Relaxed structures from a DFT study of In on Y's site in YOF (R-3m)

They can include metastable forms and reference structures, such as a clean host or a free molecule. Learned potentials proposed many of the starting structures, and made any amorphous part.

A periodic cell (F44InO44Y43, charge -1, atomic moments summing to 0.8 μB), relaxed in r2SCAN:
132
Lattice="-1.8981 -1.0959 12.5995 -11.3886 2.1917 -6.2998 3.7962 -10.9587 -6.2998" pbc="T T T"
O -7.591 -8.77 -10.406
O -5.638 -7.644 -8.611
O -7.588 -4.37 -8.606
In -7.589 -8.77 -8.128
Y -3.807 -8.778 -8.019
Y -5.705 -5.491 -8.019
F -1.894 -9.872 -6.972
F -3.784 -6.571 -6.959
F -9.48 -3.29 -6.966
F -7.587 -6.403 -6.909
F -0.004 -8.766 -5.605
F -3.761 -8.743 -5.575
F -9.528 -5.468 -5.572
F -5.651 -5.47 -5.575
F -1.887 -5.477 -5.594
F -7.581 -2.2 -5.608
F -9.464 1.08 -5.623
F -7.591 -8.766 -5.438
Y -5.698 -9.86 -4.565
Y 1.894 -9.864 -4.565
Y -7.591 -6.588 -4.564
Y -5.685 -3.298 -4.555
Y -7.58 -0.009 -4.566
Y -1.895 -9.866 -4.548
Y -3.779 -6.574 -4.542
Y 0.01 -6.581 -4.541
Y -9.488 -3.29 -4.548
O -5.666 -7.659 -3.982
O -1.88 -7.672 -3.982
O 1.906 -7.665 -4.005
O -7.589 -4.381 -4
O -3.78 -4.379 -3.986
O -9.474 -1.099 -4.013
O -5.677 -1.106 -4.011
O -5.69 -9.863 -2.278
O -1.896 -9.867 -2.276
O 1.848 -9.839 -2.308
O -7.59 -6.579 -2.278
O -3.78 -6.574 -2.265
O 0.009 -6.58 -2.267
O -9.489 -3.289 -2.279
O -5.691 -3.294 -2.283
O -1.888 -3.291 -2.271
O -11.388 -0.063 -2.312
O -7.568 -0.014 -2.312
O -3.793 0 -2.279
Y -9.494 -7.667 -1.726
Y -5.686 -7.671 -1.728
Y -1.885 -7.678 -1.715
Y 1.917 -7.684 -1.715
Y -7.593 -4.387 -1.733
Y -3.789 -4.386 -1.722
Y 0.009 -4.394 -1.717
Y -9.487 -1.083 -1.724
Y -5.692 -1.099 -1.736
Y -1.89 -1.096 -1.728
F -7.586 -8.767 -0.683
F -3.791 -8.77 -0.671
F -0.006 -8.767 -0.658
F -9.493 -5.469 -0.684
F -5.692 -5.481 -0.678
F -1.892 -5.481 -0.666
F -7.586 -2.195 -0.682
F -3.799 -2.199 -0.687
F 0.006 -2.198 -0.681
F -9.336 1.006 -0.615
F -0.03 -10.934 0.725
F -5.689 -7.67 0.691
F -1.905 -7.668 0.706
F -9.49 -7.65 0.677
F -7.594 -4.382 0.682
F -3.802 -4.393 0.69
F 0.002 -4.391 0.697
F -9.496 -1.133 0.717
F -5.699 -1.102 0.686
F -1.918 -1.111 0.675
Y -7.586 -8.768 1.733
Y -9.489 -5.477 1.738
Y -5.702 -5.483 1.747
Y -7.598 -2.192 1.74
Y -3.805 -2.2 1.736
Y 0.002 -2.201 1.734
Y -3.801 -8.77 1.754
Y -0.01 -8.76 1.76
Y -1.906 -5.475 1.756
Y -11.385 -2.2 1.754
O -5.683 -9.876 2.288
O -1.911 -9.862 2.314
O 1.872 -9.849 2.32
O -7.596 -6.568 2.288
O -3.802 -6.577 2.306
O -0.012 -6.563 2.315
O -9.486 -3.291 2.3
O -5.707 -3.298 2.289
O -1.912 -3.291 2.29
O -11.384 -0.027 2.316
O -7.585 -0.005 2.301
O -3.803 -0.015 2.289
O -3.798 -8.765 4.026
O -0.013 -8.759 4.035
O -5.693 -5.482 4.018
O -1.907 -5.48 4.027
O -11.383 -2.205 4.031
O -7.587 -2.195 4.014
O -3.816 -2.209 3.988
Y -1.906 -9.86 4.58
Y -3.802 -6.576 4.582
Y -0.005 -6.565 4.58
Y -9.483 -3.297 4.571
Y -5.694 -3.294 4.568
Y -1.9 -3.274 4.58
Y -11.382 -0.006 4.573
Y -7.588 -0.003 4.569
Y -3.782 -0.014 4.58
F -0.005 -10.958 5.618
F -1.903 -7.669 5.635
F -7.589 -4.386 5.626
F -3.802 -4.386 5.632
F 0 -4.392 5.635
F -9.475 -1.106 5.615
F -5.694 -1.106 5.626
F -2.051 -1.187 5.689
F -0.002 -6.576 6.997
F -5.686 -3.295 6.994
F -1.889 -3.329 7.025
F -7.58 -0.003 6.989
Y -5.685 -1.096 8.046
Y -1.886 -1.09 8.037
Y -3.783 -4.384 8.053
O -1.894 -5.494 8.617
O -3.795 -2.196 8.603
O -1.892 -1.096 10.323

A periodic cell (F44InO44Y43, charge +3, atomic moments summing to 0.9 μB), relaxed in r2SCAN:
132
Lattice="-1.8981 -1.0959 12.5995 -11.3886 2.1917 -6.2998 3.7962 -10.9587 -6.2998" pbc="T T T"
O -7.773 -8.676 -10.378
O -5.761 -7.801 -8.59
O -7.566 -4.378 -8.582
Y -3.74 -8.792 -8.025
Y -5.693 -5.508 -8.036
In -7.31 -8.939 -7.707
F -7.827 -6.769 -7.124
F -1.904 -9.878 -6.991
F -3.827 -6.614 -7.021
F -9.483 -3.255 -6.985
F -0.078 -8.727 -5.688
F -5.782 -5.559 -5.683
F -7.519 -8.813 -5.589
F -3.762 -8.769 -5.579
F -9.504 -5.455 -5.625
F -1.912 -5.502 -5.632
F -7.591 -2.201 -5.606
F -9.648 1.173 -5.473
Y 1.706 -9.749 -4.889
Y -3.803 -6.588 -4.578
Y -0.031 -6.531 -4.564
Y -5.703 -3.295 -4.567
Y -1.936 -9.859 -4.535
Y -7.583 -6.578 -4.548
Y -9.468 -3.314 -4.535
Y -7.586 -0.018 -4.546
O -5.691 -7.685 -3.997
O -1.883 -7.673 -4.001
O -7.585 -4.405 -3.998
O -3.819 -4.404 -4.037
O -9.5 -1.129 -3.992
O -5.706 -1.109 -4.002
O 1.853 -7.765 -3.929
O 2.837 -10.409 -3.037
O -5.7 -9.87 -2.25
O -7.582 -6.583 -2.291
O -3.784 -6.579 -2.304
O -0.006 -6.522 -2.279
O -9.467 -3.305 -2.266
O -5.689 -3.295 -2.289
O -1.916 -3.29 -2.315
O -7.589 -0.013 -2.295
O -3.805 -0.005 -2.301
O -11.318 0.101 -2.273
O -1.935 -9.874 -2.248
Y -9.466 -7.665 -1.756
Y -1.912 -7.653 -1.755
Y -0.025 -4.344 -1.752
Y -1.915 -1.117 -1.768
Y -5.68 -7.665 -1.734
Y 1.916 -7.475 -1.685
Y -7.571 -4.397 -1.714
Y -3.802 -4.389 -1.739
Y -9.44 -1.141 -1.704
Y -5.683 -1.112 -1.723
F 0.397 -8.99 -1.028
F -7.589 -8.771 -0.661
F -3.797 -8.744 -0.668
F -9.486 -5.503 -0.666
F -5.676 -5.487 -0.676
F -1.912 -5.477 -0.675
F -3.785 -2.187 -0.671
F -0.01 -2.201 -0.664
F -7.558 -2.195 -0.65
F -9.36 1.02 -0.571
F -1.727 -7.76 0.576
F -0.031 -10.949 0.677
F -9.519 -7.703 0.691
F -5.692 -7.665 0.697
F -7.588 -4.413 0.716
F -3.782 -4.358 0.712
F 0.01 -4.397 0.687
F -9.485 -1.132 0.72
F -5.636 -1.067 0.749
F -1.896 -1.057 0.689
Y -3.764 -8.776 1.705
Y -7.47 -8.719 1.702
Y -9.476 -5.486 1.739
Y -5.665 -5.469 1.729
Y -1.88 -5.495 1.727
Y 0.018 -2.328 1.713
Y -11.375 -2.188 1.737
Y -3.785 -2.199 1.744
Y 0.031 -8.776 1.759
Y -7.588 -2.207 1.756
Y -9.459 1.065 1.81
O -5.67 -9.851 2.287
O -1.89 -9.863 2.271
O 1.924 -9.875 2.273
O -7.58 -6.61 2.309
O -3.751 -6.598 2.253
O 0.01 -6.579 2.306
O -9.488 -3.309 2.306
O -5.683 -3.291 2.309
O -1.863 -3.286 2.307
O -11.392 0.001 2.311
O -7.583 -0.018 2.33
O -3.722 0.087 2.391
O -3.793 -8.764 3.988
O 0.016 -8.768 3.988
O -5.693 -5.519 3.997
O -1.89 -5.461 4.005
O -11.395 -2.188 4.005
O -7.602 -2.197 4.039
O -3.795 -2.227 4.02
Y -1.921 -9.848 4.498
Y -3.777 -6.581 4.555
Y 0.005 -6.579 4.576
Y -9.481 -3.263 4.578
Y -5.714 -3.343 4.576
Y -1.886 -3.292 4.572
Y -3.953 -0.117 4.631
Y -11.409 0.001 4.569
Y -7.626 -0.008 4.608
F -0.03 -10.941 5.514
F -1.852 -0.816 5.492
F -1.883 -7.661 5.599
F -7.584 -4.426 5.613
F -3.788 -4.395 5.609
F 0.007 -4.372 5.604
F -5.711 -1.134 5.617
F -9.567 -1.072 5.673
F -1.891 -3.187 6.918
F 0.006 -6.619 7.025
F -5.705 -3.295 6.982
F -7.594 -0.017 6.989
Y -3.824 -4.384 8.005
Y -5.712 -1.115 8.044
Y -1.905 -1.102 8.048
O -1.912 -5.447 8.558
O -3.799 -2.193 8.573
O -1.909 -1.099 10.309

A periodic cell (F22InO22Y21, charge +2), relaxed in r2SCAN:
66
Lattice="7.5924 -6.5752 0 -7.5924 -2.1917 6.2998 -1.8981 -7.6711 -6.2998" pbc="T T T"
F -0.011 -8.8 -5.589
F 1.664 -11.877 -5.381
Y 3.766 -13.087 -4.519
Y 1.942 -9.751 -4.512
O 3.798 -10.897 -3.988
O -1.938 -7.693 -3.922
O 1.865 -7.618 -3.942
O -0.219 -10.864 -3.819
O -1.315 -10.43 -2.868
O 5.718 -9.82 -2.291
O 0.045 -13.147 -2.24
O 1.908 -9.863 -2.238
O -5.695 -9.846 -2.232
O -3.76 -6.519 -2.215
O -0.044 -6.539 -2.223
Y -3.869 -11.035 -1.723
Y 3.844 -10.891 -1.692
Y -5.663 -7.676 -1.73
Y 1.873 -7.639 -1.695
Y 5.657 -7.62 -1.749
In -1.87 -7.416 -1.723
Y 0.022 -4.338 -1.725
Y 0.197 -11.042 -1.454
F -3.22 -8.975 -1.132
F -0.213 -8.813 -0.757
F -5.662 -12.047 -0.662
F 3.78 -8.728 -0.652
F 1.921 -5.473 -0.651
F -0.031 -2.13 -0.744
F 1.978 -12.096 -0.574
F -1.903 -11.918 -0.639
F -7.604 -8.748 -0.624
F -1.878 -5.372 -0.644
F -5.507 -7.8 0.578
F -1.969 -7.568 0.631
F 5.656 -7.582 0.643
F -1.909 -14.227 0.723
F -3.869 -10.852 0.702
F 1.81 -7.667 0.685
F -3.796 -4.336 0.739
F 0.04 -4.311 0.689
F 0.053 -10.937 0.78
Y -0.157 -2.081 1.503
Y -1.887 -12.027 1.761
Y -7.601 -8.764 1.751
Y -3.781 -8.729 1.791
Y -0.038 -8.72 1.762
Y 3.759 -8.73 1.758
Y 1.847 -5.514 1.774
Y -5.653 -5.444 1.812
Y -1.906 -5.439 1.756
O -1.899 -9.826 2.287
O 1.877 -9.807 2.334
O -7.544 -6.591 2.28
O -0.025 -6.544 2.319
O 3.786 -6.547 2.297
O -1.926 -3.2 2.319
O -3.793 -6.541 2.353
O -3.816 -8.745 4.02
O -0.044 -8.693 4.045
O -1.901 -5.477 4.02
O -5.694 -5.429 4.058
Y -3.822 -6.557 4.609
Y -0.009 -6.532 4.611
Y -5.712 -3.227 4.585
F -2.008 -7.551 5.722

A periodic cell (F22InO22Y21, charge +3, net moment 1 μB), relaxed in HSE06:
66
Lattice="7.5924 -6.5752 0 -7.5924 -2.1917 6.2998 -1.8981 -7.6711 -6.2998" pbc="T T T"
F -0.191 -8.665 -5.388
Y 3.559 -12.997 -4.875
Y -1.909 -10.01 -4.589
Y 1.847 -9.806 -4.524
O -0.034 -11.006 -4.001
O 3.722 -10.999 -3.95
O 1.913 -7.617 -3.994
O -2.171 -7.52 -4.028
O 1.955 -14.138 -3.893
O -2.873 -7.103 -3.01
O -5.703 -9.876 -2.265
O 1.867 -9.807 -2.276
O 5.707 -9.848 -2.293
O -1.816 -9.737 -2.271
O -0.092 -6.704 -2.278
O -0.046 -13.173 -2.242
Y 5.718 -7.664 -1.759
Y 0.018 -10.982 -1.74
Y -3.802 -10.928 -1.704
Y 3.805 -10.752 -1.685
Y -5.848 -7.773 -1.664
Y 1.931 -7.636 -1.721
Y -0.034 -4.413 -1.739
In -1.611 -7.844 -1.376
F 2.279 -12.259 -1.041
F -3.753 -8.495 -0.787
F -2.156 -5.655 -0.822
F -1.929 -11.999 -0.687
F 3.807 -8.724 -0.69
F 1.819 -5.512 -0.72
F -5.789 -11.982 -0.604
F -7.592 -8.795 -0.634
F 0.015 -2.235 -0.646
F 0.129 -8.825 -0.516
F 0.15 -11.129 0.596
F 3.671 -4.351 0.608
F -1.945 -14.255 0.695
F -3.816 -10.9 0.69
F -1.828 -7.692 0.728
F -5.738 -7.638 0.701
F 5.704 -7.618 0.701
F -0.112 -4.43 0.668
F -3.816 -4.313 0.708
F 1.985 -7.623 0.787
Y -1.89 -12.068 1.739
Y -7.486 -8.7 1.735
Y -3.761 -8.77 1.763
Y 0.055 -8.766 1.834
Y 3.809 -8.743 1.795
Y -5.686 -5.461 1.784
Y -1.941 -5.465 1.786
Y 1.852 -5.511 1.787
O -1.839 -9.89 2.273
O 1.913 -9.86 2.349
O -7.603 -6.602 2.337
O -3.802 -6.575 2.277
O -0.038 -6.566 2.334
O -1.882 -3.268 2.343
O -3.777 -8.759 3.988
O -5.736 -5.493 4.001
O -1.961 -5.425 4.032
O 0.003 -8.753 4.067
Y -3.854 -6.554 4.511
Y -0.052 -6.54 4.57
Y -5.717 -3.317 4.588
F -1.961 -7.629 5.535

A periodic cell (F22InO22Y21, charge +2), relaxed in HSE06:
66
Lattice="7.5924 -6.5752 0 -7.5924 -2.1917 6.2998 -1.8981 -7.6711 -6.2998" pbc="T T T"
F -0.117 -8.703 -5.492
Y 3.649 -13.064 -4.81
Y -1.937 -9.91 -4.557
Y 1.848 -9.821 -4.532
O -2.012 -7.606 -4.117
O -0.045 -10.972 -4.002
O 1.885 -7.624 -3.988
O 1.926 -14.158 -3.9
O 3.735 -10.987 -3.95
O -2.855 -7.113 -3.015
O -5.725 -9.889 -2.266
O -1.846 -9.765 -2.254
O 1.865 -9.819 -2.271
O 5.705 -9.825 -2.295
O -0.05 -13.151 -2.245
O -0.068 -6.669 -2.237
Y 5.71 -7.648 -1.763
Y -0.002 -10.963 -1.747
Y -3.811 -10.927 -1.71
Y 3.817 -10.764 -1.706
Y -5.853 -7.781 -1.677
Y 1.916 -7.641 -1.721
Y -0.043 -4.403 -1.715
In -1.667 -7.809 -1.45
F 2.351 -12.305 -1.083
F -2.108 -5.578 -0.764
F -1.939 -11.986 -0.686
F -7.619 -8.783 -0.652
F 3.788 -8.735 -0.704
F -3.796 -8.552 -0.746
F 1.851 -5.492 -0.693
F -0.014 -2.2 -0.651
F -5.762 -12.018 -0.632
F 0.082 -8.825 -0.549
F 0.167 -11.147 0.577
F 3.723 -4.364 0.649
F -1.941 -14.197 0.666
F -3.833 -10.907 0.694
F -1.854 -7.675 0.69
F -5.761 -7.621 0.702
F 5.629 -7.643 0.669
F -0.095 -4.41 0.673
F -3.851 -4.319 0.711
F 1.956 -7.635 0.76
Y -1.899 -12.067 1.738
Y -3.792 -8.759 1.748
Y -7.569 -8.718 1.771
Y 0.035 -8.748 1.804
Y 3.787 -8.746 1.79
Y -5.696 -5.478 1.803
Y -1.935 -5.456 1.763
Y 1.864 -5.481 1.774
O -1.855 -9.877 2.256
O 1.884 -9.862 2.346
O -3.801 -6.571 2.29
O -0.031 -6.556 2.317
O -1.897 -3.258 2.334
O -7.619 -6.599 2.354
O -3.787 -8.758 3.987
O -0.008 -8.744 4.043
O -5.733 -5.496 4.019
O -1.946 -5.429 4.019
Y -3.835 -6.556 4.537
Y -0.05 -6.536 4.563
Y -5.734 -3.315 4.596
F -1.938 -7.636 5.55

A periodic cell (F22InO22Y21, charge +1, net moment 1 μB), relaxed in HSE06:
66
Lattice="7.5924 -6.5752 0 -7.5924 -2.1917 6.2998 -1.8981 -7.6711 -6.2998" pbc="T T T"
F -0.127 -8.702 -5.514
Y 3.712 -13.104 -4.681
Y -1.924 -9.905 -4.55
Y 1.877 -9.843 -4.539
O -0.019 -10.954 -3.977
O 3.769 -10.99 -3.99
O -2.024 -7.597 -4.004
O 1.879 -7.643 -3.996
O -3.517 -6.733 -2.375
O -0.003 -13.166 -2.287
O -5.71 -9.876 -2.319
O 1.918 -9.856 -2.292
O -1.877 -9.775 -2.261
O 5.697 -9.833 -2.335
O -0.076 -6.642 -2.259
Y 5.699 -7.658 -1.768
Y 0.033 -10.968 -1.733
Y -3.814 -10.944 -1.717
Y 3.854 -10.926 -1.748
Y -5.7 -7.731 -1.742
In -1.782 -7.745 -1.681
Y 1.912 -7.678 -1.729
Y -0.021 -4.382 -1.723
F 2.061 -12.141 -0.836
F -1.903 -12.02 -0.712
F -7.564 -8.778 -0.689
F 3.814 -8.784 -0.701
F 1.863 -5.49 -0.718
F -0.003 -2.209 -0.69
F -5.754 -12.004 -0.649
F -3.886 -8.807 -0.648
F 0.07 -8.815 -0.637
F -1.908 -5.358 -0.648
F -1.897 -7.657 0.543
F -1.892 -14.243 0.666
F 0.068 -11.052 0.656
F -3.807 -10.996 0.724
F 5.699 -7.666 0.675
F -5.735 -7.637 0.708
F 1.94 -7.648 0.709
F -3.831 -4.36 0.72
F 0.02 -4.364 0.723
F 3.748 -4.365 0.666
Y -1.895 -12.055 1.726
Y -3.798 -8.77 1.726
Y 0.014 -8.761 1.737
Y 3.792 -8.767 1.743
Y -7.57 -8.72 1.747
Y -1.91 -5.471 1.736
Y -5.685 -5.48 1.758
Y 1.88 -5.478 1.756
O 1.883 -9.855 2.302
O -1.878 -9.849 2.251
O -7.596 -6.594 2.333
O -3.78 -6.59 2.28
O -0.025 -6.578 2.286
O 3.814 -6.536 2.321
O -1.885 -3.281 2.319
O -3.793 -8.773 3.996
O -0.008 -8.753 4.01
O -5.696 -5.482 3.993
O -1.922 -5.461 4.018
Y -3.812 -6.574 4.537
Y -0.012 -6.561 4.546
Y -5.716 -3.29 4.552
F -1.919 -7.656 5.603

A periodic cell (F22InO22Y21), relaxed in HSE06:
66
Lattice="7.5924 -6.5752 0 -7.5924 -2.1917 6.2998 -1.8981 -7.6711 -6.2998" pbc="T T T"
F 0.018 -8.792 -5.62
Y 3.803 -13.158 -4.574
Y -1.895 -9.849 -4.572
Y 1.897 -9.869 -4.545
O -1.902 -7.664 -4.102
O 1.927 -14.22 -3.971
O 3.795 -11.003 -3.979
O -0.019 -10.944 -3.966
O 1.875 -7.655 -3.989
O -0.001 -13.154 -2.287
O -5.715 -9.869 -2.316
O 1.92 -9.87 -2.31
O -1.895 -9.752 -2.254
O 5.692 -9.834 -2.32
O -3.703 -6.634 -2.241
O -0.092 -6.638 -2.246
In -1.899 -7.672 -1.84
Y 5.686 -7.656 -1.759
Y 3.824 -10.964 -1.726
Y -3.808 -10.941 -1.733
Y 0.014 -10.938 -1.723
Y -5.679 -7.688 -1.722
Y 1.89 -7.689 -1.729
Y -0.023 -4.391 -1.723
F -5.686 -12.05 -0.701
F 1.925 -12.054 -0.716
F -1.908 -12.007 -0.728
F -7.592 -8.779 -0.682
F 3.787 -8.781 -0.696
F 1.873 -5.492 -0.721
F -0.01 -2.193 -0.691
F -3.908 -8.845 -0.638
F 0.12 -8.839 -0.631
F -1.894 -5.344 -0.647
F -1.9 -7.662 0.517
F -1.894 -14.2 0.66
F -3.804 -11.008 0.736
F -0.002 -11.028 0.713
F 5.665 -7.683 0.672
F -5.724 -7.642 0.703
F 1.944 -7.634 0.721
F -3.816 -4.367 0.728
F 0.039 -4.369 0.712
F 3.763 -4.377 0.689
Y -1.9 -12.059 1.745
Y -7.604 -8.772 1.727
Y -3.804 -8.765 1.722
Y -0.004 -8.762 1.716
Y 3.793 -8.761 1.747
Y -1.896 -5.473 1.724
Y -5.701 -5.487 1.755
Y 1.9 -5.472 1.763
O 1.879 -9.86 2.289
O -1.9 -9.837 2.268
O -7.599 -6.612 2.336
O -3.78 -6.586 2.283
O -0.014 -6.58 2.28
O -1.872 -3.274 2.314
O -3.802 -8.77 4.001
O -0.009 -8.759 4.001
O -5.697 -5.482 4
O -1.901 -5.476 3.997
Y -3.797 -6.576 4.547
Y -0.007 -6.568 4.546
Y -5.707 -3.29 4.547
F -1.906 -7.662 5.621

A periodic cell (F22InO22Y21, charge -1, net moment 1 μB), relaxed in HSE06:
66
Lattice="7.5924 -6.5752 0 -7.5924 -2.1917 6.2998 -1.8981 -7.6711 -6.2998" pbc="T T T"
F 0.025 -8.79 -5.633
Y 3.794 -13.154 -4.57
Y -1.893 -9.881 -4.57
Y 1.916 -9.865 -4.564
O -1.894 -7.676 -4.119
O 0.027 -10.954 -4.003
O 3.81 -10.974 -4.009
O 1.909 -7.677 -4.02
O 0.015 -13.148 -2.286
O -5.719 -9.877 -2.327
O -1.897 -9.928 -2.333
O 1.926 -9.869 -2.325
O 5.69 -9.845 -2.314
O -3.844 -6.552 -2.321
O 0.058 -6.551 -2.324
In -1.894 -7.677 -1.862
Y 3.811 -10.969 -1.741
Y -3.798 -10.949 -1.75
Y 0.012 -10.943 -1.741
Y -5.679 -7.68 -1.739
Y 1.892 -7.682 -1.745
Y 5.686 -7.67 -1.747
Y -0.02 -4.394 -1.732
F -5.688 -12.057 -0.705
F -1.9 -12.057 -0.701
F 1.891 -12.037 -0.68
F -7.588 -8.775 -0.695
F 3.786 -8.775 -0.694
F 1.91 -5.467 -0.681
F -0.015 -2.185 -0.692
F -3.959 -8.863 -0.617
F 0.159 -8.86 -0.617
F -1.898 -5.298 -0.61
F -1.887 -14.227 0.667
F -3.78 -11.006 0.703
F -0.025 -11 0.712
F 5.664 -7.684 0.67
F -5.73 -7.632 0.708
F 1.926 -7.636 0.708
F -3.849 -4.375 0.719
F 0.047 -4.37 0.715
F 3.805 -4.381 0.685
F -1.906 -7.659 0.862
Y -1.901 -12.056 1.739
Y -7.579 -8.763 1.733
Y -3.789 -8.756 1.729
Y 3.782 -8.77 1.734
Y -0.023 -8.749 1.727
Y -1.905 -5.488 1.732
Y -5.718 -5.473 1.75
Y 1.909 -5.473 1.753
O -1.905 -9.872 2.303
O 1.867 -9.855 2.296
O -7.609 -6.576 2.311
O -3.828 -6.559 2.314
O 0.022 -6.555 2.31
O 3.802 -6.579 2.297
O -1.912 -3.288 2.282
O -3.798 -8.764 4.005
O -0.013 -8.756 4.006
O -5.713 -5.469 4.013
O -1.904 -5.484 4
Y -3.81 -6.571 4.554
Y 0.003 -6.56 4.555
Y -5.708 -3.282 4.552
F -1.901 -7.664 5.607

A periodic cell (F22InO22Y21, charge -2), relaxed in HSE06:
66
Lattice="7.5924 -6.5752 0 -7.5924 -2.1917 6.2998 -1.8981 -7.6711 -6.2998" pbc="T T T"
F 0.06 -8.806 -5.654
Y 3.814 -13.167 -4.553
Y -1.878 -9.888 -4.561
Y 1.953 -9.882 -4.585
O -1.875 -7.694 -4.182
O 0.083 -10.965 -4.034
O 3.849 -10.96 -4.038
O 1.944 -7.71 -4.049
O -1.882 -10.129 -2.394
O 1.951 -9.877 -2.353
O -3.993 -6.47 -2.371
O 0.234 -6.461 -2.373
O 0.025 -13.161 -2.295
O 5.7 -9.836 -2.324
Y -3.786 -10.965 -1.769
Y 0.033 -10.966 -1.761
Y 3.81 -10.969 -1.762
Y -5.681 -7.683 -1.758
Y 1.913 -7.685 -1.762
Y 5.699 -7.677 -1.751
In -1.882 -7.686 -1.728
Y -0.001 -4.387 -1.746
F -5.674 -12.075 -0.72
F -1.88 -12.108 -0.681
F -7.581 -8.784 -0.707
F 3.792 -8.776 -0.704
F -0.006 -2.179 -0.699
F 1.857 -12.031 -0.645
F -4.048 -8.913 -0.594
F 0.263 -8.918 -0.606
F 1.964 -5.445 -0.646
F -1.886 -5.198 -0.574
F -1.869 -14.242 0.662
F -3.748 -11.019 0.672
F -0.041 -10.985 0.718
F 5.656 -7.696 0.652
F -5.737 -7.628 0.721
F 1.926 -7.634 0.7
F -3.877 -4.382 0.708
F 0.079 -4.369 0.72
F 3.86 -4.392 0.676
F -1.901 -7.654 1.002
Y -1.888 -12.056 1.726
Y -3.788 -8.76 1.727
Y -0.015 -8.754 1.727
Y 3.781 -8.781 1.717
Y -5.727 -5.473 1.743
Y -1.898 -5.483 1.731
Y 1.933 -5.477 1.742
Y -7.571 -8.767 1.75
O -1.937 -3.3 2.25
O -1.904 -9.88 2.305
O 1.863 -9.859 2.292
O -7.614 -6.55 2.292
O 3.795 -6.616 2.27
O -3.842 -6.549 2.317
O 0.047 -6.547 2.312
O -3.784 -8.765 3.998
O -0.002 -8.759 3.996
O -5.705 -5.462 4.015
O -1.897 -5.495 3.991
O -3.823 -2.225 3.952
Y -3.806 -6.578 4.549
Y -5.697 -3.281 4.549
Y 0.015 -6.561 4.555
F -1.883 -7.671 5.585

A periodic cell (F22InO22Y21, charge +1, net moment 1 μB), relaxed in HSE06:
66
Lattice="7.5924 -6.5752 0 -7.5924 -2.1917 6.2998 -1.8981 -7.6711 -6.2998" pbc="T T T"
F -0.032 -8.762 -5.588
Y 3.698 -13.095 -4.612
Y -1.901 -9.957 -4.591
Y 1.881 -9.849 -4.548
O -1.912 -7.65 -4.214
O -0.021 -10.965 -3.97
O 3.766 -10.979 -3.988
O 1.889 -7.645 -3.983
O 0.001 -13.153 -2.279
O -5.696 -9.858 -2.304
O 1.906 -9.862 -2.299
O 5.69 -9.858 -2.319
O -1.893 -9.67 -2.319
O -3.618 -6.677 -2.333
O -0.167 -6.679 -2.325
Y 3.829 -10.959 -1.736
Y -3.813 -10.936 -1.723
Y 0.02 -10.941 -1.727
Y -5.676 -7.689 -1.737
Y 1.889 -7.696 -1.723
Y 5.692 -7.665 -1.741
Y -0.027 -4.392 -1.74
In -1.893 -7.676 -1.614
F 1.976 -12.079 -0.756
F -5.702 -12.029 -0.676
F -1.901 -11.963 -0.735
F -7.569 -8.767 -0.676
F 3.797 -8.788 -0.69
F 1.819 -5.52 -0.744
F -0.013 -2.218 -0.684
F -3.845 -8.799 -0.636
F 0.058 -8.802 -0.627
F -1.9 -5.418 -0.645
F -1.896 -7.668 0.599
F -1.894 -14.213 0.674
F -3.802 -10.986 0.731
F 0.031 -11.02 0.695
F 1.934 -7.653 0.715
F 5.697 -7.671 0.697
F -5.692 -7.639 0.697
F -3.803 -4.374 0.723
F 0.016 -4.394 0.71
F 3.732 -4.38 0.675
Y -1.897 -12.048 1.74
Y 3.797 -8.766 1.747
Y -7.508 -8.71 1.698
Y -3.788 -8.773 1.755
Y 0.016 -8.773 1.755
Y -5.679 -5.471 1.758
Y -1.907 -5.48 1.76
Y 1.878 -5.493 1.765
O -1.885 -9.851 2.287
O 1.898 -9.858 2.308
O -7.58 -6.593 2.326
O -3.781 -6.589 2.302
O -0.018 -6.587 2.303
O 3.803 -6.545 2.322
O -1.877 -3.291 2.326
O -3.801 -8.779 4.019
O -0.001 -8.764 4.027
O -5.7 -5.482 4.008
O -1.907 -5.469 4.024
Y -3.806 -6.575 4.555
Y -0.006 -6.568 4.562
Y -5.699 -3.29 4.564
F -1.914 -7.662 5.629

A periodic cell (F22InO22Y21, charge +3, net moment 1 μB), relaxed in DD-RSH-CAM:
66
Lattice="7.5924 -6.5752 0 -7.5924 -2.1917 6.2998 -1.8981 -7.6711 -6.2998" pbc="T T T"
F -0.19 -8.667 -5.369
Y 3.559 -13 -4.88
Y -1.905 -10.019 -4.596
Y 1.847 -9.81 -4.524
O -0.036 -11.009 -3.998
O 1.917 -7.617 -3.991
O -2.164 -7.52 -4.042
O 1.961 -14.138 -3.885
O 3.726 -11.001 -3.945
O -2.837 -7.121 -3.032
O -5.706 -9.876 -2.267
O 1.865 -9.805 -2.278
O 5.706 -9.843 -2.291
O -1.814 -9.73 -2.274
O -0.097 -6.71 -2.279
O -0.054 -13.174 -2.242
Y 5.721 -7.658 -1.754
Y 0.015 -10.977 -1.737
Y -3.805 -10.927 -1.703
Y 3.803 -10.742 -1.676
Y -5.863 -7.776 -1.656
Y 1.926 -7.638 -1.716
Y -0.032 -4.411 -1.734
In -1.611 -7.843 -1.368
F 2.291 -12.266 -1.075
F -3.752 -8.486 -0.802
F -2.16 -5.66 -0.837
F -1.933 -11.992 -0.691
F 3.802 -8.723 -0.692
F 1.816 -5.513 -0.724
F -5.797 -11.977 -0.598
F -7.59 -8.804 -0.626
F 0.02 -2.232 -0.642
F 0.111 -8.818 -0.513
F 0.16 -11.141 0.591
F 3.68 -4.358 0.609
F -1.948 -14.246 0.69
F -3.814 -10.894 0.69
F -1.832 -7.692 0.717
F -5.741 -7.634 0.699
F 5.694 -7.619 0.696
F -0.116 -4.43 0.669
F -3.818 -4.313 0.71
F 1.983 -7.625 0.795
Y -1.886 -12.066 1.739
Y -7.474 -8.701 1.733
Y -3.76 -8.764 1.762
Y 0.049 -8.756 1.828
Y 3.805 -8.745 1.797
Y -5.687 -5.465 1.792
Y -1.943 -5.465 1.787
Y 1.858 -5.513 1.787
O -1.841 -9.889 2.277
O -7.605 -6.607 2.345
O -3.802 -6.574 2.287
O -0.039 -6.56 2.336
O -1.879 -3.265 2.346
O 1.906 -9.861 2.352
O -3.777 -8.763 3.987
O -5.732 -5.496 4.002
O -1.961 -5.421 4.03
O 0.004 -8.752 4.062
Y -3.848 -6.559 4.522
Y -0.057 -6.542 4.574
Y -5.719 -3.319 4.587
F -1.959 -7.626 5.538
